Relaxed structures: PtCoOSe

Biaxial strain was applied to PtCoOSe in the (0001) plane. Positive strain is tensile. Indices refer to the conventional cell of the ordered crystal (R3m). The atoms and the rest of the lattice relaxed, so that the only stress is the imposed one.

PtCoOSe (R3m), -0.8% biaxial strain in the (0001) plane, relaxed in PBEsol (Quantum ESPRESSO):
{"group": "R3m", "cell": {"a": 3.043, "c": 19.919}, "sites": [["Co", "3a", 0, 0, 0.509], ["O", "3a", 0, 0, 0.8917], ["Pt", "3a", 0, 0, 0.991], ["Se", "3a", 0, 0, 0.1083]]}

PtCoOSe (R3m), +0.8% biaxial strain in the (0001) plane, relaxed in PBEsol (Quantum ESPRESSO):
{"group": "R3m", "cell": {"a": 3.092, "c": 19.751}, "sites": [["Co", "3a", 0, 0, 0.509], ["O", "3a", 0, 0, 0.8909], ["Pt", "3a", 0, 0, 0.991], ["Se", "3a", 0, 0, 0.1091]]}

PtCoOSe (R3m), +1.6% biaxial strain in the (0001) plane, relaxed in PBEsol (Quantum ESPRESSO):
{"group": "R3m", "cell": {"a": 3.116, "c": 19.669}, "sites": [["Co", "3a", 0, 0, 0.509], ["O", "3a", 0, 0, 0.8906], ["Pt", "3a", 0, 0, 0.991], ["Se", "3a", 0, 0, 0.1095]]}

PtCoOSe (R3m), +1.6% biaxial strain in the (0001) plane, other dimensions held, relaxed in PBEsol (Quantum ESPRESSO):
{"group": "R3m", "cell": {"a": 3.116, "c": 19.835}, "sites": [["Co", "3a", 0, 0, 0.5088], ["O", "3a", 0, 0, 0.8909], ["Pt", "3a", 0, 0, 0.991], ["Se", "3a", 0, 0, 0.1093]]}
